Relaxed structures: Ga8PAs7

The amount of Ge in Ga8PAs7 was varied, by putting it in place of one Ga atom (site 5 of 8) in cells of 32 and 16 atoms. In each cell the atoms and the lattice relaxed.

Ga8PAs7 (Pm), relaxed in PBEsol (VASP):
{"group": "Pm", "cell": {"a": 6.872, "b": 3.975, "c": 13.086, "beta": 90.0}, "sites": [["As", "1a", 0.3321, 0, 0.6871], ["As", "1a", 0.6653, 0, 0.9375], ["As", "1a", 0.6657, 0, 0.4358], ["As", "1b", 0.1681, 0.5, 0.4346], ["As", "1b", 0.1686, 0.5, 0.9397], ["As", "1b", 0.833, 0.5, 0.1869], ["As", "1b", 0.834, 0.5, 0.6867], ["Ga", "1a", 0.3328, 0, 0.4998], ["Ga", "1a", 0.3339, 0, 0.0057], ["Ga", "1a", 0.6596, 0, 0.2479], ["Ga", "1a", 0.6659, 0, 0.7499], ["Ga", "1b", 0.1673, 0.5, 0.7518], ["Ga", "1b", 0.1734, 0.5, 0.2465], ["Ga", "1b", 0.8331, 0.5, 0.9999], ["Ga", "1b", 0.834, 0.5, 0.4986], ["P", "1a", 0.3332, 0, 0.1875]]}

Ga8PAs7 (Pm), relaxed in PBE+D3(BJ) (GPAW):
{"group": "Pm", "cell": {"a": 6.921, "b": 4.002, "c": 13.184, "beta": 90.0}, "sites": [["As", "1a", 0.332, 0, 0.6871], ["As", "1a", 0.6654, 0, 0.9374], ["As", "1a", 0.6659, 0, 0.4358], ["As", "1b", 0.1681, 0.5, 0.4346], ["As", "1b", 0.1687, 0.5, 0.9396], ["As", "1b", 0.833, 0.5, 0.1869], ["As", "1b", 0.8339, 0.5, 0.6867], ["Ga", "1a", 0.3328, 0, 0.4998], ["Ga", "1a", 0.334, 0, 0.0054], ["Ga", "1a", 0.66, 0, 0.2481], ["Ga", "1a", 0.6658, 0, 0.7499], ["Ga", "1b", 0.1671, 0.5, 0.7519], ["Ga", "1b", 0.173, 0.5, 0.2467], ["Ga", "1b", 0.8331, 0.5, 0], ["Ga", "1b", 0.8341, 0.5, 0.4987], ["P", "1a", 0.333, 0, 0.1875]]}

Ga8PAs7 (Pm), relaxed in optB88-vdW (CP2K):
{"group": "Pm", "cell": {"a": 7.007, "b": 4.053, "c": 13.359, "beta": 90.0}, "sites": [["As", "1a", 0.3321, 0, 0.3129], ["As", "1a", 0.6654, 0, 0.0623], ["As", "1a", 0.6658, 0, 0.5643], ["As", "1b", 0.1683, 0.5, 0.5648], ["As", "1b", 0.1694, 0.5, 0.0607], ["As", "1b", 0.833, 0.5, 0.3134], ["As", "1b", 0.8332, 0.5, 0.8133], ["Ga", "1a", 0.3332, 0, 0.5001], ["Ga", "1a", 0.3336, 0, 0.9938], ["Ga", "1a", 0.6596, 0, 0.7522], ["Ga", "1a", 0.6658, 0, 0.25], ["Ga", "1b", 0.1663, 0.5, 0.2493], ["Ga", "1b", 0.1736, 0.5, 0.7527], ["Ga", "1b", 0.8335, 0.5, 0.5014], ["Ga", "1b", 0.8341, 0.5, 0.0006], ["P", "1a", 0.3332, 0, 0.8121]]}

Ge substituting for Ga (site 5 of 8) in Ga8PAs7 (Pm), 6.25% Ge, relaxed in PBEsol (VASP):
32
Lattice="-6.9175 -3.9914 0.0001 6.9175 -3.9914 -0.0001 0 3.9914 13.0524" pbc="T T T"
Ga -1.158 -1.996 0.002
Ga -4.609 -3.989 0.066
Ga 2.309 -3.994 0.066
As -1.15 -5.987 2.444
P -4.612 -3.988 2.449
P 2.306 -3.995 2.449
As -1.154 -1.996 2.458
Ga 1.203 -5.987 3.183
Ga -2.36 -3.996 3.209
Ga 4.558 -3.986 3.209
Ga 1.209 -1.996 3.188
As -2.342 -4.035 5.679
As -5.757 -1.996 5.655
As 1.214 -1.996 5.665
As -2.342 0.043 5.679
Ga 2.288 -4.016 6.543
Ge -1.149 -1.996 6.47
Ga 5.795 -1.996 6.524
Ga 2.288 0.024 6.543
As -1.146 -1.996 8.977
As -4.62 -0.007 8.986
As 2.297 0.007 8.986
As -1.138 1.996 8.978
Ga 1.169 -1.996 9.813
Ga -2.315 0.011 9.79
Ga 4.603 -0.011 9.79
Ga 1.158 1.996 9.838
As -2.315 -0.001 12.246
As 4.602 0.001 12.245
As 1.16 -1.996 12.272
As 1.162 1.996 12.291
Ga -1.155 -1.996 13.046

Ge substituting for Ga (site 5 of 8) in Ga8PAs7 (Pm), 6.25% Ge, relaxed in PBE+D3(BJ) (GPAW):
32
Lattice="-6.965 -4.0191 0 6.965 -4.0191 0 0.0001 4.0191 13.1476" pbc="T T T"
Ga -1.166 -2.01 0.001
Ga -4.64 -4.016 0.064
Ga 2.325 -4.022 0.064
As -1.158 -6.029 2.463
P -4.643 -4.016 2.468
P 2.322 -4.022 2.468
As -1.161 -2.01 2.474
Ga 1.208 -6.029 3.208
Ga -2.371 -4.023 3.236
Ga 4.594 -4.015 3.236
Ga 1.213 -2.01 3.214
As -2.354 -4.057 5.723
As -5.798 -2.01 5.695
As 1.215 -2.01 5.708
As -2.354 0.037 5.723
Ge -1.156 -2.01 6.519
Ga 2.304 -4.043 6.589
Ga 5.833 -2.01 6.573
Ga 2.304 0.024 6.589
As -1.153 -2.01 9.035
As -4.652 -0.007 9.05
As 2.313 0.007 9.05
As -1.147 2.01 9.043
Ga 1.176 -2.01 9.884
Ga -2.33 0.009 9.86
Ga 4.635 -0.009 9.86
Ga 1.165 2.01 9.911
As -2.331 -0.001 12.333
As 4.634 0.001 12.333
As 1.168 -2.01 12.359
As 1.17 2.01 12.38
Ga -1.163 -2.01 13.143

Ge substituting for Ga (site 5 of 8) in Ga8PAs7 (Pm), 6.25% Ge, relaxed in optB88-vdW (CP2K):
32
Lattice="-7.0588 -4.0707 0.0007 7.0588 -4.0707 -0.0007 -0.0012 4.0707 13.3287" pbc="T T T"
Ga -4.707 -4.07 0.069
Ga 2.351 -4.072 0.068
As -1.172 -6.106 2.494
P -4.702 -4.067 2.501
P 2.357 -4.074 2.5
As -1.17 -2.035 2.504
Ga 1.232 -6.106 3.25
Ga -2.405 -4.073 3.272
Ga 4.653 -4.068 3.271
Ga 1.242 -2.035 3.26
As -2.388 -4.112 5.794
As -5.882 -2.035 5.774
As 1.24 -2.035 5.786
As -2.388 0.041 5.794
Ge -1.172 -2.035 6.625
Ga 2.339 -4.099 6.668
Ga 5.903 -2.035 6.661
Ga 2.339 0.028 6.668
As -1.174 -2.035 9.192
As -4.715 -0.003 9.17
As 2.344 0.003 9.17
As -1.162 2.035 9.17
Ga 1.188 -2.035 10.027
Ga -2.366 0.015 10.004
Ga 4.693 -0.015 10.004
Ga 1.185 2.035 10.036
As 1.18 -2.035 12.536
As -2.369 0 12.51
As 4.689 0 12.51
As 1.181 2.035 12.545
Ga -1.183 -2.035 13.321
Ga -1.183 2.035 13.325

Ge substituting for Ga (site 5 of 8) in Ga8PAs7 (Pm), 12.5% Ge, relaxed in PBEsol (VASP):
16
Lattice="0 -4.027 0 -6.8853 0 0.0107 0.0202 0 -13.0549" pbc="T T T"
Ga -1.122 -2.013 -13.049
Ga -4.558 0 -12.986
As -1.14 -2.013 -10.593
P -4.592 0 -10.604
Ga -5.66 -2.013 -9.87
Ga -2.34 0 -9.856
As -5.665 -2.013 -7.388
As -2.331 0 -7.382
Ge -1.142 -2.013 -6.571
Ga -4.607 0 -6.481
As -1.143 -2.013 -4.071
As -4.604 0 -4.045
Ga -2.294 0 -3.263
Ga -5.717 -2.013 -3.214
As -5.714 -2.013 -0.759
As -2.283 0 -0.802

Ge substituting for Ga (site 5 of 8) in Ga8PAs7 (Pm), 12.5% Ge, relaxed in PBE+D3(BJ) (GPAW):
16
Lattice="0 -4.0516 0 -6.9327 0 0.0098 0.0185 0 -13.1533" pbc="T T T"
Ga -1.131 -2.026 -13.147
Ga -4.59 0 -13.088
As -1.148 -2.026 -10.674
P -4.624 0 -10.685
Ga -5.704 -2.026 -9.939
Ga -2.353 0 -9.925
As -5.714 -2.026 -7.442
As -2.342 0 -7.433
Ge -1.152 -2.026 -6.619
Ga -4.639 0 -6.532
As -1.15 -2.026 -4.109
As -4.635 0 -4.078
Ga -2.309 0 -3.288
Ga -5.759 -2.026 -3.24
As -5.754 -2.026 -0.767
As -2.298 0 -0.81
